Relaxed structures: K2Ba2AsP

In K2Ba2AsP, every Ba atom was replaced by Ca or Sr. Each began in the structure of K2Ba2AsP, and the atoms and the lattice relaxed within its symmetry.

K2Ca2AsP (P-4m2), relaxed in PBEsol (our DFT code):
{"group": "P-4m2", "cell": {"a": 5.084, "c": 7.193}, "sites": [["As", "1b", 0.5, 0.5, 0], ["Ca", "2g", 0, 0.5, 0.7444], ["K", "2g", 0, 0.5, 0.2522], ["P", "1d", 0, 0, 0.5]]}

K2Ca2AsP (P-4m2), relaxed in r2SCAN+D3(BJ) (GPAW):
{"group": "P-4m2", "cell": {"a": 5.09, "c": 7.201}, "sites": [["As", "1b", 0.5, 0.5, 0], ["Ca", "2g", 0, 0.5, 0.745], ["K", "2g", 0, 0.5, 0.2525], ["P", "1d", 0, 0, 0.5]]}

K2Sr2AsP (P-4m2), relaxed in PBEsol (our DFT code):
{"group": "P-4m2", "cell": {"a": 5.24, "c": 7.415}, "sites": [["As", "1b", 0.5, 0.5, 0], ["K", "2g", 0, 0.5, 0.2514], ["P", "1d", 0, 0, 0.5], ["Sr", "2g", 0, 0.5, 0.7439]]}

K2Sr2AsP (P-4m2), relaxed in r2SCAN+D3(BJ) (GPAW):
{"group": "P-4m2", "cell": {"a": 5.253, "c": 7.432}, "sites": [["As", "1b", 0.5, 0.5, 0], ["K", "2g", 0, 0.5, 0.2516], ["P", "1d", 0, 0, 0.5], ["Sr", "2g", 0, 0.5, 0.7445]]}

K2Sr2AsP (P-4m2), held on the lattice of K2Ba2AsP, relaxed in r2SCAN (our DFT code):
{"group": "P-4m2", "cell": {"a": 5.459, "c": 7.724}, "sites": [["As", "1b", 0.5, 0.5, 0], ["K", "2g", 0, 0.5, 0.2506], ["P", "1d", 0, 0, 0.5], ["Sr", "2g", 0, 0.5, 0.7442]]}

K2Sr2AsP (P-4m2), held on the lattice of K2Ba2AsP, relaxed in PBEsol (our DFT code):
{"group": "P-4m2", "cell": {"a": 5.387, "c": 7.624}, "sites": [["As", "1b", 0.5, 0.5, 0], ["K", "2g", 0, 0.5, 0.2504], ["P", "1d", 0, 0, 0.5], ["Sr", "2g", 0, 0.5, 0.7435]]}

K2Sr2AsP (P-4m2), held on the lattice of K2Ba2AsP, relaxed in r2SCAN+D3(BJ) (GPAW):
{"group": "P-4m2", "cell": {"a": 5.426, "c": 7.677}, "sites": [["As", "1b", 0.5, 0.5, 0], ["K", "2g", 0, 0.5, 0.2507], ["P", "1d", 0, 0, 0.5], ["Sr", "2g", 0, 0.5, 0.7442]]}
